Relaxed structures: Si

One point defect at a time was put into pure Si: Si interstitial; Li interstitial; Cu interstitial. The perfect cell has 54 atoms. Its lattice was held, and the atoms relaxed.

A neutral Cu interstitial in Si (Fd-3m), 54-atom cell, relaxed in PBEsol (GPAW):
{"group": "F-43m", "cell": {"a": 16.321}, "sites": [["Cu", "4a", 0, 0, 0], ["Si", "4b", 0, 0, 0.5], ["Si", "4d", 0.25, 0.25, 0.75], ["Si", "16e", 0.0833, 0.0833, 0.4167], ["Si", "16e", 0.0857, 0.0857, 0.0857], ["Si", "16e", 0.1668, 0.1668, 0.8332], ["Si", "16e", 0.1686, 0.1686, 0.1686], ["Si", "24f", 0, 0, 0.1674], ["Si", "24g", 0.0824, 0.25, 0.25], ["Si", "48h", 0.0001, 0.1664, 0.6664], ["Si", "48h", 0.0837, 0.0837, 0.7499]]}
